Relaxed structures: YScN2

In YScN2, a fraction x of the Y atoms was replaced by In. Every composition used one cell of 8 atoms with 2 of these sites, and the atoms and the lattice relaxed.

YScN2 (Pmmn), relaxed in PBE (Quantum ESPRESSO):
{"group": "Pmmn", "origin": 2, "cell": {"a": 3.322, "b": 4.743, "c": 6.67}, "sites": [["N", "2b", 0.25, 0.75, 0.1381], ["N", "2b", 0.25, 0.75, 0.6123], ["Sc", "2a", 0.25, 0.25, 0.6198], ["Y", "2a", 0.25, 0.25, 0.1316]]}

YInSc2N4 (Pmm2), relaxed in LDA (VASP):
{"group": "Pmm2", "cell": {"a": 3.245, "b": 4.589, "c": 6.475}, "sites": [["In", "1a", 0, 0, 0.8698], ["N", "1b", 0, 0.5, 0.3881], ["N", "1b", 0, 0.5, 0.8601], ["N", "1c", 0.5, 0, 0.1429], ["N", "1c", 0.5, 0, 0.6152], ["Sc", "1a", 0, 0, 0.3832], ["Sc", "1d", 0.5, 0.5, 0.6194], ["Y", "1d", 0.5, 0.5, 0.1213]]}

InScN2 (Pmmn), relaxed in PBE (SIESTA):
{"group": "Pmmn", "origin": 2, "cell": {"a": 3.285, "b": 4.639, "c": 6.5}, "sites": [["In", "2a", 0.25, 0.25, 0.1297], ["N", "2b", 0.25, 0.75, 0.1298], ["N", "2b", 0.25, 0.75, 0.6067], ["Sc", "2a", 0.25, 0.25, 0.6232]]}
